Pt3NiSiGe3 (Pm)

The starting structure is that of PtGe (Pnma), with 1/4 of the Ge replaced by Si and 1/4 of the Pt replaced by Ni in one ordered arrangement.

We optimised the atoms and lattice with plane-wave PBEsol, keeping the symmetry. For comparison we relaxed it with the machine-learned potential PET-OMat-S and r2SCAN+rVV10.

Computing times, on virtual CPUs of a shared Intel Xeon (Granite Rapids) server
Method | k-points | One run
PBEsol | 6×10×6 | 91 s on 4 CPUs
r2SCAN+rVV10 | 6×10×6 | 72 s on 4 CPUs
PET-OMat-S | n/a | under 1 s on 1 CPU
One run is the wall time to compute the 8-atom cell from scratch, at fixed geometry with those k-points, plus any analysis of its bands, orbitals and charges, which differs between methods.

The density of states is a broadened average over interpolated bands, and can be 20% or more from the value at the Fermi level itself. The properties listed below are for a state with no moment on Ni.

The crystal is monoclinic (Pm). Its primitive cell in POSCAR format:
Pt3NiSiGe3
1.0
5.5545 0 0.0104
0 3.6142 0
0.0111 0 6.0307
Si Ni Ge Pt
1 1 3 3
Direct
0.3216 0.5 0.9228
0.4946 0.5 0.3007
0.8096 0.5 0.577
0.1996 0 0.4026
0.6723 0 0.099
0.0014 0.5 0.1887
0.0042 0 0.8129
0.4966 0 0.6963

Property | PBEsol | PET-OMat-S | r2SCAN+rVV10
Formation energy (eV/atom) | −0.527 | −0.463 | −0.477
Bulk modulus (GPa) | 168 | 142 | n/a
Density of states within 0.4 eV of E_F (states/eV per atom) | 0.30 | n/a | 0.28
Shear modulus (GPa) | 65 | 48 | n/a

At 0 K, PBEsol finds no imaginary vibration at the zone centre.